Relaxed structures: TiCo2Al

A uniaxial stress strained TiCo2Al along [001]. Positive strain is tensile. The atoms and the rest of the lattice relaxed, so that the only stress is the imposed one.

TiCo2Al (Fm-3m), +1% uniaxial strain along [001], spin-polarized, relaxed in PBEsol (Quantum ESPRESSO):
{"group": "I4/mmm", "cell": {"a": 4.059, "c": 5.817}, "sites": [["Al", "2b", 0, 0, 0.5], ["Co", "4d", 0, 0.5, 0.25], ["Ti", "2a", 0, 0, 0]]}

TiCo2Al (Fm-3m), +1% uniaxial strain along [001], spin-polarized, relaxed in LDA (our DFT code):
{"group": "I4/mmm", "cell": {"a": 4.01, "c": 5.754}, "sites": [["Al", "2b", 0, 0, 0.5], ["Co", "4d", 0, 0.5, 0.25], ["Ti", "2a", 0, 0, 0]]}

TiCo2Al (Fm-3m), +1% uniaxial strain along [001], spin-polarized, relaxed in r2SCAN (our DFT code):
{"group": "I4/mmm", "cell": {"a": 4.089, "c": 5.857}, "sites": [["Al", "2b", 0, 0, 0.5], ["Co", "4d", 0, 0.5, 0.25], ["Ti", "2a", 0, 0, 0]]}

TiCo2Al (Fm-3m), +2% uniaxial strain along [001], spin-polarized, relaxed in PBEsol (Quantum ESPRESSO):
{"group": "I4/mmm", "cell": {"a": 4.045, "c": 5.875}, "sites": [["Al", "2b", 0, 0, 0.5], ["Co", "4d", 0, 0.5, 0.25], ["Ti", "2a", 0, 0, 0]]}

TiCo2Al (Fm-3m), +2% uniaxial strain along [001], spin-polarized, relaxed in LDA (our DFT code) (doubtful):
{"group": "I4/mmm", "cell": {"a": 3.985, "c": 5.811}, "sites": [["Al", "2b", 0, 0, 0.5], ["Co", "4d", 0, 0.5, 0.25], ["Ti", "2a", 0, 0, 0]]}

TiCo2Al (Fm-3m), +2% uniaxial strain along [001], spin-polarized, relaxed in r2SCAN (our DFT code):
{"group": "I4/mmm", "cell": {"a": 4.077, "c": 5.915}, "sites": [["Al", "2b", 0, 0, 0.5], ["Co", "4d", 0, 0.5, 0.25], ["Ti", "2a", 0, 0, 0]]}

TiCo2Al (Fm-3m), +3% uniaxial strain along [001], spin-polarized, relaxed in PBEsol (Quantum ESPRESSO):
{"group": "I4/mmm", "cell": {"a": 4.027, "c": 5.932}, "sites": [["Al", "2b", 0, 0, 0.5], ["Co", "4d", 0, 0.5, 0.25], ["Ti", "2a", 0, 0, 0]]}

TiCo2Al (Fm-3m), +3% uniaxial strain along [001], spin-polarized, relaxed in LDA (our DFT code) (doubtful):
{"group": "I4/mmm", "cell": {"a": 3.967, "c": 5.868}, "sites": [["Al", "2b", 0, 0, 0.5], ["Co", "4d", 0, 0.5, 0.25], ["Ti", "2a", 0, 0, 0]]}

TiCo2Al (Fm-3m), +3% uniaxial strain along [001], spin-polarized, relaxed in r2SCAN (our DFT code):
{"group": "I4/mmm", "cell": {"a": 4.065, "c": 5.973}, "sites": [["Al", "2b", 0, 0, 0.5], ["Co", "4d", 0, 0.5, 0.25], ["Ti", "2a", 0, 0, 0]]}

TiCo2Al (Fm-3m), +3% uniaxial strain along [001], other dimensions held, spin-polarized, relaxed in PBEsol (Quantum ESPRESSO):
{"group": "I4/mmm", "cell": {"a": 4.073, "c": 5.932}, "sites": [["Al", "2b", 0, 0, 0.5], ["Co", "4d", 0, 0.5, 0.25], ["Ti", "2a", 0, 0, 0]]}

TiCo2Al (Fm-3m), +3% uniaxial strain along [001], other dimensions held, spin-polarized, relaxed in LDA (our DFT code) (doubtful):
{"group": "I4/mmm", "cell": {"a": 4.028, "c": 5.868}, "sites": [["Al", "2b", 0, 0, 0.5], ["Co", "4d", 0, 0.5, 0.25], ["Ti", "2a", 0, 0, 0]]}

TiCo2Al (Fm-3m), +3% uniaxial strain along [001], other dimensions held, spin-polarized, relaxed in r2SCAN (our DFT code):
{"group": "I4/mmm", "cell": {"a": 4.101, "c": 5.973}, "sites": [["Al", "2b", 0, 0, 0.5], ["Co", "4d", 0, 0.5, 0.25], ["Ti", "2a", 0, 0, 0]]}
